Relaxed structures: NiAlP

In NiAlP, every Al atom was replaced by Si or Ga. Each began in the structure of NiAlP, and the atoms and the lattice relaxed within its symmetry.

NiAlP (F-43m), relaxed in AM05 (VASP):
{"group": "F-43m", "cell": {"a": 5.42}, "sites": [["Al", "4c", 0.25, 0.25, 0.25], ["Ni", "4a", 0, 0, 0], ["P", "4d", 0.25, 0.25, 0.75]]}

NiAlP (F-43m), relaxed in r2SCAN-L (VASP):
{"group": "F-43m", "cell": {"a": 5.448}, "sites": [["Al", "4c", 0.25, 0.25, 0.25], ["Ni", "4a", 0, 0, 0], ["P", "4d", 0.25, 0.25, 0.75]]}

NiAlP (F-43m), relaxed in r2SCAN+rVV10 (our DFT code):
{"group": "F-43m", "cell": {"a": 5.42}, "sites": [["Al", "4c", 0.25, 0.25, 0.25], ["Ni", "4a", 0, 0, 0], ["P", "4d", 0.25, 0.25, 0.75]]}

NiAlP (F-43m), relaxed in LDA (CP2K):
{"group": "F-43m", "cell": {"a": 5.372}, "sites": [["Al", "4c", 0.25, 0.25, 0.25], ["Ni", "4a", 0, 0, 0], ["P", "4d", 0.25, 0.25, 0.75]]}

NiSiP (F-43m), relaxed in r2SCAN-L (VASP):
{"group": "F-43m", "cell": {"a": 5.497}, "sites": [["Ni", "4a", 0, 0, 0], ["P", "4d", 0.25, 0.25, 0.75], ["Si", "4c", 0.25, 0.25, 0.25]]}

NiSiP (F-43m), relaxed in r2SCAN+rVV10 (our DFT code):
{"group": "F-43m", "cell": {"a": 5.457}, "sites": [["Ni", "4a", 0, 0, 0], ["P", "4d", 0.25, 0.25, 0.75], ["Si", "4c", 0.25, 0.25, 0.25]]}

NiSiP (F-43m), relaxed in LDA (CP2K):
{"group": "F-43m", "cell": {"a": 5.402}, "sites": [["Ni", "4a", 0, 0, 0], ["P", "4d", 0.25, 0.25, 0.75], ["Si", "4c", 0.25, 0.25, 0.25]]}

NiGaP (F-43m), relaxed in AM05 (VASP):
{"group": "F-43m", "cell": {"a": 5.485}, "sites": [["Ga", "4c", 0.25, 0.25, 0.25], ["Ni", "4a", 0, 0, 0], ["P", "4d", 0.25, 0.25, 0.75]]}

NiGaP (F-43m), relaxed in r2SCAN-L (VASP):
{"group": "F-43m", "cell": {"a": 5.538}, "sites": [["Ga", "4c", 0.25, 0.25, 0.25], ["Ni", "4a", 0, 0, 0], ["P", "4d", 0.25, 0.25, 0.75]]}

NiGaP (F-43m), relaxed in r2SCAN+rVV10 (our DFT code):
{"group": "F-43m", "cell": {"a": 5.491}, "sites": [["Ga", "4c", 0.25, 0.25, 0.25], ["Ni", "4a", 0, 0, 0], ["P", "4d", 0.25, 0.25, 0.75]]}

NiSiP (F-43m), held on the lattice of NiAlP, spin-polarized, relaxed in r2SCAN (our DFT code):
{"group": "F-43m", "cell": {"a": 5.431}, "sites": [["Ni", "4a", 0, 0, 0], ["P", "4d", 0.25, 0.25, 0.75], ["Si", "4c", 0.25, 0.25, 0.25]]}

NiSiP (F-43m), held on the lattice of NiAlP, spin-polarized, relaxed in PBEsol (our DFT code):
{"group": "F-43m", "cell": {"a": 5.428}, "sites": [["Ni", "4a", 0, 0, 0], ["P", "4d", 0.25, 0.25, 0.75], ["Si", "4c", 0.25, 0.25, 0.25]]}

NiSiP (F-43m), held on the lattice of NiAlP, spin-polarized, relaxed in r2SCAN-L (VASP):
{"group": "F-43m", "cell": {"a": 5.448}, "sites": [["Ni", "4a", 0, 0, 0], ["P", "4d", 0.25, 0.25, 0.75], ["Si", "4c", 0.25, 0.25, 0.25]]}

NiSiP (F-43m), held on the lattice of NiAlP, spin-polarized, relaxed in r2SCAN+rVV10 (our DFT code):
{"group": "F-43m", "cell": {"a": 5.42}, "sites": [["Ni", "4a", 0, 0, 0], ["P", "4d", 0.25, 0.25, 0.75], ["Si", "4c", 0.25, 0.25, 0.25]]}

NiSiP (F-43m), held on the lattice of NiAlP, spin-polarized, relaxed in LDA (CP2K):
{"group": "F-43m", "cell": {"a": 5.372}, "sites": [["Ni", "4a", 0, 0, 0], ["P", "4d", 0.25, 0.25, 0.75], ["Si", "4c", 0.25, 0.25, 0.25]]}
